Hexagonal Sc6RuGe2 from first principles

The starting structure is a calculated one from the Alexandria database (agm002381538).

Method
r2SCAN: meta-GGA DFT (our DFT code), gave the structure
HSE06: hybrid DFT (our DFT code), at the r2SCAN geometry
PBEsol: plane-wave DFT (our DFT code), relaxed for itself
PET-MAD-S 1.6: machine-learned potential, relaxed for itself

Computing times, on virtual CPUs of a shared AMD EPYC server
Method | k-points | One run
r2SCAN (our DFT code) | 5×5×8 | 54 s on 1 CPU
r2SCAN (GPAW) | 5×5×8 | not given
PBEsol (our DFT code) | 5×5×8 | 30 s on 1 CPU
r2SCAN (our DFT code, second run) | 5×5×8 | 38 s on 1 CPU
HSE06 (our DFT code) | 5×5×8 | 3.5 min on 6 CPUs
PET-MAD-S 1.6 | n/a | under 1 s on 1 CPU
One run is the wall time to compute the 9-atom cell from scratch, at fixed geometry with those k-points, plus any analysis of its bands, orbitals and charges, which differs between methods.

HSE06 tends to make a metal's bands too wide and its moments too large, so a GGA is often nearer to measurement. The density of states is a broadened average over interpolated bands, and can be 20% or more from the value at the Fermi level itself.

Structure
The crystal is hexagonal (P-62m). Its primitive cell in extended XYZ format, in Å:
9
Lattice="7.2582 0 0 -3.6291 6.2857 0 0 0 4.0322" pbc="T T T"
Sc -2.137 3.701 0
Sc 4.273 0 0
Sc 1.493 2.585 0
Sc -0.895 1.549 2.016
Sc 1.789 0 2.016
Sc 2.734 4.736 2.016
Ge 3.629 2.095 2.016
Ge 0 4.19 2.016
Ru 0 0 0

Stability
At 0 K, PBEsol finds no imaginary vibration at the zone centre.

Properties
Property | r2SCAN | HSE06 | PBEsol | PET-MAD-S 1.6
Formation energy (eV/atom) | −0.702 | n/a | −0.649 | −0.689
Volume per atom (Å³) | 20.44 | n/a | 19.82 | 20.42
Bulk modulus (GPa) | n/a | n/a | 90 | 77
Density of states at E_F (states/eV per atom) | 0.78 | 0.58 | 0.83 | n/a
Shear modulus (GPa) | n/a | n/a | 49 | 39
Debye temperature from elasticity (K) | n/a | n/a | 390 | 350
Highest phonon at Γ (cm⁻¹) | n/a | n/a | 293 | 273

It has no band gap in r2SCAN, and the states at the Fermi level are mainly Sc d. It has none in HSE06 either.